Relaxed structures: Mg2SnSiN4

In Mg2SnSiN4, one Sn atom in 4 was replaced by Al or Ge. All runs used one cell of 32 atoms, in which the atoms and the lattice relaxed.

Al substituting for Sn in Mg2SnSiN4 (I-4), 1 in 4, spin-polarized, relaxed in PBEsol (VASP):
{"group": "I-4", "cell": {"a": 6.641, "c": 17.359}, "sites": [["Al", "2d", 0, 0.5, 0.75], ["Mg", "4e", 0, 0, 0.2484], ["Mg", "4f", 0, 0.5, 0.0041], ["Mg", "8g", 0.2421, 0.2577, 0.871], ["N", "8g", 0.0291, 0.245, 0.0721], ["N", "8g", 0.0292, 0.7503, 0.3189], ["N", "8g", 0.032, 0.2521, 0.5677], ["N", "8g", 0.0345, 0.7327, 0.8128], ["Si", "8g", 0.2449, 0.7467, 0.8723], ["Sn", "2a", 0, 0, 0], ["Sn", "2b", 0, 0, 0.5], ["Sn", "2c", 0, 0.5, 0.25]]}

Ge substituting for Sn in Mg2SnSiN4 (I-4), 1 in 4, relaxed in PBEsol (VASP):
{"group": "I-4", "cell": {"a": 6.647, "c": 17.284}, "sites": [["Ge", "2d", 0, 0.5, 0.75], ["Mg", "4e", 0, 0, 0.2487], ["Mg", "4f", 0, 0.5, 0.0051], ["Mg", "8g", 0.2435, 0.7451, 0.6281], ["N", "8g", 0.0292, 0.7513, 0.3185], ["N", "8g", 0.0301, 0.2427, 0.0733], ["N", "8g", 0.0303, 0.2529, 0.5675], ["N", "8g", 0.0323, 0.7302, 0.8123], ["Si", "8g", 0.2443, 0.2529, 0.6274], ["Sn", "2a", 0, 0, 0], ["Sn", "2b", 0, 0, 0.5], ["Sn", "2c", 0, 0.5, 0.25]]}
